Relaxed structures: Pd2GeSi

Films of Pd2GeSi with (001) faces were cut to different thicknesses. Each has the bulk's composition, and bare surfaces. Indices refer to the conventional cell of the ordered crystal (P21/m). The in-plane lattice was held at the bulk's, and all atoms relaxed.

The (001) surface of Pd2GeSi (P21/m), 6.3 Å film, relaxed in PBE (Quantum ESPRESSO):
8
Lattice="5.7468 0 0 0 3.5012 0 0 0 18.3319" pbc="T T F"
Ge 3.918 0.875 6.552
Pd 5.666 2.626 7.483
Pd 2.829 2.626 8.019
Si 1.138 0.875 8.62
Si 4.606 2.626 9.712
Pd 2.914 0.875 10.313
Pd 0.078 0.875 10.849
Ge 1.826 2.626 11.78

The (001) surface of Pd2GeSi (P21/m), 12.6 Å film, relaxed in PBE (Quantum ESPRESSO):
16
Lattice="5.7468 0 0 0 3.5012 0 0 0 24.6315" pbc="T T F"
Ge 3.934 0.875 6.509
Pd 5.698 2.626 7.435
Pd 2.851 2.626 8.011
Si 1.1 0.875 8.642
Si 4.662 2.626 9.626
Pd 2.914 0.875 10.315
Pd 5.742 0.875 11.007
Ge 1.805 2.626 11.833
Ge 3.936 0.875 12.798
Pd 5.745 2.626 13.624
Pd 2.826 2.626 14.316
Si 1.078 0.875 15.006
Si 4.64 2.626 15.989
Pd 2.889 0.875 16.621
Pd 0.042 0.875 17.197
Ge 1.806 2.626 18.123

The (001) surface of Pd2GeSi (P21/m), 18.9 Å film, relaxed in PBE (Quantum ESPRESSO):
24
Lattice="5.7468 0 0 0 3.5012 0 0 0 30.9311" pbc="T T F"
Ge 3.935 0.875 6.505
Pd 5.703 2.626 7.429
Pd 2.853 2.626 8.013
Si 1.099 0.875 8.636
Si 4.669 2.626 9.615
Pd 2.914 0.875 10.316
Pd 5.739 0.875 11.012
Ge 1.809 2.626 11.825
Ge 3.929 0.875 12.794
Pd 0.001 2.626 13.611
Pd 2.826 2.626 14.322
Si 1.057 0.875 15.011
Si 4.68 2.626 15.92
Pd 2.911 0.875 16.609
Pd 5.736 0.875 17.32
Ge 1.808 2.626 18.137
Ge 3.928 0.875 19.106
Pd 5.745 2.626 19.919
Pd 2.823 2.626 20.615
Si 1.068 0.875 21.317
Si 4.638 2.626 22.295
Pd 2.884 0.875 22.918
Pd 0.034 0.875 23.502
Ge 1.802 2.626 24.426
